Crystal record: Mg2CdSnTe4 (P2/m)

This crystal was built from Pb2CdSnTe4 (P2/m) by replacing Pb by Mg.

Our DFT code relaxed the cell in r2SCAN, with our DFT code's soft PAW datasets, plane waves to 500 eV, Gaussian smearing of 0.02 eV. A copy was also relaxed with PBEsol (our DFT code), the machine-learned potential SevenNet-0 and SCAN (VASP).

Computing times, on virtual CPUs of a shared AMD EPYC server
Method | k-points | One run
r2SCAN (our DFT code) | 4×6×4 | 88 s on 1 CPU
PBEsol (our DFT code) | 4×6×4 | 52 s on 1 CPU
SCAN (VASP) | 4×6×4 | not given
HSE06 (VASP) | 2×4×2 | not given
SevenNet-0 | n/a | under 1 s on 1 CPU
One run is the wall time to compute the 8-atom cell from scratch, at fixed geometry with those k-points, plus any analysis of its bands, orbitals and charges, which differs between methods. Semilocal runs correct the energies, forces and stresses of HSE06 (VASP) for a coarse k-mesh, and a single run's time leaves them out.

Formation energy (eV/atom): r2SCAN gives −0.637, PBEsol gives −0.533, SevenNet-0 gives −0.567, SCAN gives −0.564
Volume per atom (Å³): r2SCAN gives 28.39, PBEsol gives 27.48, SevenNet-0 gives 28.96, SCAN gives 28.14
Bulk modulus (GPa): PBEsol gives 50, SevenNet-0 gives 47
Shear modulus (GPa): PBEsol gives 26, SevenNet-0 gives 19
Debye temperature from elasticity (K): PBEsol gives 230, SevenNet-0 gives 199

It has no band gap in r2SCAN. It has none in HSE06 either. The hybrid r2SCANh in the program VASP has no result, as it ends with partly filled bands, in which exact exchange at long range can trap a run.

At 0 K, r2SCAN finds no imaginary vibration at the zone centre.

The crystal is monoclinic (P2/m). Its primitive cell in JSON:
{"lattice_angstrom": [[7.4362, 0.0, 0.0189], [0.0, 4.3154, 0.0], [-2.4872, 0.0, 7.072]], "species": ["Cd", "Sn", "Te", "Te", "Te", "Te", "Mg", "Mg"], "fractional": [[0.0, 0.5, 0.5], [0.5, 0.0, 0.5], [0.2461, 0.0, 0.76], [0.7539, 0.0, 0.24], [0.2409, 0.5, 0.2325], [0.7591, 0.5, 0.7675], [0.0, 0.0, 0.0], [0.5, 0.5, 0.0]]}

Mg has 6 Te at 2.96 to 3.04 Å; Cd has 6 Te at 3.07 to 3.10 Å; Sn has 6 Te at 3.13 to 3.14 Å.